Relaxed structures: InN

A uniaxial stress strained InN along [111]. Positive strain is tensile. The atoms and the rest of the lattice relaxed, so that the only stress is the imposed one.

InN (F-43m), -2% uniaxial strain along [111], relaxed in PBE (GPAW):
{"group": "R3m", "cell": {"a": 3.58, "c": 8.553}, "sites": [["In", "3a", 0, 0, 0.0016], ["N", "3a", 0, 0, 0.7484]]}

InN (F-43m), -1% uniaxial strain along [111], relaxed in PBE (GPAW):
{"group": "R3m", "cell": {"a": 3.572, "c": 8.64}, "sites": [["In", "3a", 0, 0, 0.9992], ["N", "3a", 0, 0, 0.2508]]}

InN (F-43m), +1% uniaxial strain along [111], relaxed in PBE (GPAW):
{"group": "R3m", "cell": {"a": 3.555, "c": 8.814}, "sites": [["In", "3a", 0, 0, 0.0007], ["N", "3a", 0, 0, 0.2493]]}

InN (F-43m), +2% uniaxial strain along [111], relaxed in PBE (GPAW):
{"group": "R3m", "cell": {"a": 3.547, "c": 8.902}, "sites": [["In", "3a", 0, 0, 0.0014], ["N", "3a", 0, 0, 0.2486]]}

InN (F-43m), +2% uniaxial strain along [111], other dimensions held, relaxed in PBE (GPAW):
{"group": "R3m", "cell": {"a": 3.563, "c": 8.902}, "sites": [["In", "3a", 0, 0, 0.0011], ["N", "3a", 0, 0, 0.2489]]}
